Relaxed structures: GaAl2As3

The outermost plane of As on both faces of a (010) film of GaAl2As3 was replaced by P or Sb. The film has 12 atoms in its cell. They relaxed, at the in-plane lattice that an earlier step gave it.

A (010) film of GaAl2As3, about 12 Å thick ({110} on the underlying cubic axes), relaxed in PBE (VASP):
12
Lattice="4.0599 0 0 0 5.7345 0 0 0 23.1774" pbc="T T F"
As 2.03 1.508 6.262
Al 0 0.335 6.984
Ga 2.03 2.745 8.44
As 0 4.2 8.566
As 2.03 1.345 10.539
Al 0 5.638 10.612
Al 2.03 2.771 12.566
As 0 4.212 12.639
As 2.03 1.333 14.611
Ga 0 5.612 14.738
Al 2.03 3.202 16.193
As 0 4.375 16.916

A (010) film of GaAl2As3, about 12 Å thick ({110} on the underlying cubic axes), with P for the outermost As, relaxed in PBE (VASP):
12
Lattice="4.0599 0 0 0 5.7345 0 0 0 23.654" pbc="T T F"
P 2.03 1.461 6.665
Al 0 0.386 7.263
Ga 2.03 2.747 8.679
As 0 4.2 8.784
As 2.03 1.345 10.781
Al 0 5.632 10.842
Al 2.03 2.764 12.812
As 0 4.212 12.872
As 2.03 1.333 14.87
Ga 0 5.614 14.975
Al 2.03 3.253 16.391
P 0 4.328 16.989

A (010) film of GaAl2As3, about 12 Å thick ({110} on the underlying cubic axes), with Sb for the outermost As, relaxed in PBE (VASP):
12
Lattice="4.0599 0 0 0 5.7345 0 0 0 23.654" pbc="T T F"
Sb 2.03 1.577 6.223
Al 0 0.228 7.159
Ga 2.03 2.748 8.666
As 0 4.202 8.848
As 2.03 1.356 10.766
Al 0 5.66 10.868
Al 2.03 2.793 12.786
As 0 4.223 12.888
As 2.03 1.334 14.806
Ga 0 5.615 14.988
Al 2.03 3.095 16.495
Sb 0 4.444 17.431
